Relaxed structures: CsFe2SiAs

In CsFe2SiAs, one Cs atom in 5 was replaced by K, Rb or Ba. All runs used one cell of 25 atoms, in which the atoms and the lattice relaxed.

K substituting for Cs in CsFe2SiAs (I4mm), 1 in 5, spin-polarized, relaxed in PBEsol (VASP):
{"group": "I4", "cell": {"a": 8.163, "c": 15.34}, "sites": [["As", "2a", 0, 0, 0.6566], ["As", "8c", 0.0987, 0.7038, 0.1565], ["Cs", "8c", 0.0988, 0.6995, 0.5005], ["Fe", "4b", 0, 0.5, 0.2509], ["Fe", "8c", 0.1006, 0.2016, 0.2528], ["Fe", "8c", 0.1013, 0.2004, 0.7507], ["K", "2a", 0, 0, 0.9977], ["Si", "2a", 0, 0, 0.3397], ["Si", "8c", 0.0976, 0.702, 0.8406]]}

Rb substituting for Cs in CsFe2SiAs (I4mm), 1 in 5, spin-polarized, relaxed in PBEsol (VASP):
{"group": "I4", "cell": {"a": 8.175, "c": 15.395}, "sites": [["As", "2a", 0, 0, 0.6571], ["As", "8c", 0.0994, 0.702, 0.157], ["Cs", "8c", 0.0995, 0.6998, 0.5003], ["Fe", "4b", 0, 0.5, 0.2511], ["Fe", "8c", 0.1003, 0.2009, 0.2522], ["Fe", "8c", 0.1008, 0.2002, 0.7511], ["Rb", "2a", 0, 0, 0.9999], ["Si", "2a", 0, 0, 0.3393], ["Si", "8c", 0.0986, 0.7008, 0.8398]]}

Ba substituting for Cs in CsFe2SiAs (I4mm), 1 in 5, spin-polarized, relaxed in PBEsol (VASP):
{"group": "I4", "cell": {"a": 8.283, "c": 14.793}, "sites": [["As", "2a", 0, 0, 0.658], ["As", "8c", 0.099, 0.7033, 0.1557], ["Ba", "2a", 0, 0, 0.998], ["Cs", "8c", 0.0916, 0.7029, 0.5004], ["Fe", "4b", 0, 0.5, 0.2513], ["Fe", "8c", 0.1033, 0.2064, 0.2521], ["Fe", "8c", 0.1035, 0.2002, 0.7516], ["Si", "2a", 0, 0, 0.3321], ["Si", "8c", 0.0949, 0.703, 0.8424]]}
